Relaxed structures: PtNi3CuAl3

In PtNi3CuAl3, one Pt atom in 4 was replaced by Co or Rh. All runs used one cell of 32 atoms, in which the atoms and the lattice relaxed.

Co substituting for Pt in PtNi3CuAl3 (P4mm), 1 in 4, relaxed in r2SCAN:
{"group": "I4mm", "cell": {"a": 5.772, "c": 23.006}, "sites": [["Al", "8c", 0.2455, 0.2455, 0.6843], ["Al", "8c", 0.248, 0.248, 0.4367], ["Al", "8c", 0.2492, 0.2492, 0.0605], ["Co", "2a", 0, 0, 0.7478], ["Cu", "8c", 0.239, 0.239, 0.8194], ["Ni", "2a", 0, 0, 0.1226], ["Ni", "2a", 0, 0, 0.3764], ["Ni", "2a", 0, 0, 0.4997], ["Ni", "2a", 0, 0, 0.622], ["Ni", "2a", 0, 0, 0.8818], ["Ni", "2a", 0, 0, 0.9988], ["Ni", "4b", 0, 0.5, 0.1211], ["Ni", "4b", 0, 0.5, 0.3788], ["Ni", "4b", 0, 0.5, 0.4987], ["Pt", "2a", 0, 0, 0.251], ["Pt", "4b", 0, 0.5, 0.2495]]}

Co substituting for Pt in PtNi3CuAl3 (P4mm), 1 in 4, relaxed in PBEsol:
{"group": "I4mm", "cell": {"a": 5.765, "c": 22.97}, "sites": [["Al", "8c", 0.2453, 0.2453, 0.6846], ["Al", "8c", 0.2478, 0.2478, 0.4363], ["Al", "8c", 0.249, 0.249, 0.0605], ["Co", "2a", 0, 0, 0.7483], ["Cu", "8c", 0.2388, 0.2388, 0.8193], ["Ni", "2a", 0, 0, 0.123], ["Ni", "2a", 0, 0, 0.3758], ["Ni", "2a", 0, 0, 0.4996], ["Ni", "2a", 0, 0, 0.6218], ["Ni", "2a", 0, 0, 0.8816], ["Ni", "2a", 0, 0, 0.9986], ["Ni", "4b", 0, 0.5, 0.1214], ["Ni", "4b", 0, 0.5, 0.3784], ["Ni", "4b", 0, 0.5, 0.4985], ["Pt", "2a", 0, 0, 0.2516], ["Pt", "4b", 0, 0.5, 0.25]]}

Rh substituting for Pt in PtNi3CuAl3 (P4mm), 1 in 4, relaxed in r2SCAN:
{"group": "I4mm", "cell": {"a": 5.796, "c": 23.029}, "sites": [["Al", "8c", 0.2483, 0.2483, 0.6832], ["Al", "8c", 0.2494, 0.2494, 0.437], ["Al", "8c", 0.2494, 0.2494, 0.0602], ["Cu", "8c", 0.2468, 0.2468, 0.8209], ["Ni", "2a", 0, 0, 0.1214], ["Ni", "2a", 0, 0, 0.3792], ["Ni", "2a", 0, 0, 0.4997], ["Ni", "2a", 0, 0, 0.6209], ["Ni", "2a", 0, 0, 0.8805], ["Ni", "2a", 0, 0, 0.9988], ["Ni", "4b", 0, 0.5, 0.1205], ["Ni", "4b", 0, 0.5, 0.3796], ["Ni", "4b", 0, 0.5, 0.4988], ["Pt", "2a", 0, 0, 0.2499], ["Pt", "4b", 0, 0.5, 0.2495], ["Rh", "2a", 0, 0, 0.7477]]}

Rh substituting for Pt in PtNi3CuAl3 (P4mm), 1 in 4, relaxed in PBEsol:
{"group": "I4mm", "cell": {"a": 5.786, "c": 23.007}, "sites": [["Al", "8c", 0.2483, 0.2483, 0.6835], ["Al", "8c", 0.2493, 0.2493, 0.4367], ["Al", "8c", 0.2494, 0.2494, 0.0601], ["Cu", "8c", 0.2467, 0.2467, 0.8208], ["Ni", "2a", 0, 0, 0.1217], ["Ni", "2a", 0, 0, 0.3787], ["Ni", "2a", 0, 0, 0.4994], ["Ni", "2a", 0, 0, 0.621], ["Ni", "2a", 0, 0, 0.8802], ["Ni", "2a", 0, 0, 0.9986], ["Ni", "4b", 0, 0.5, 0.1207], ["Ni", "4b", 0, 0.5, 0.3792], ["Ni", "4b", 0, 0.5, 0.4986], ["Pt", "2a", 0, 0, 0.2505], ["Pt", "4b", 0, 0.5, 0.2501], ["Rh", "2a", 0, 0, 0.7482]]}
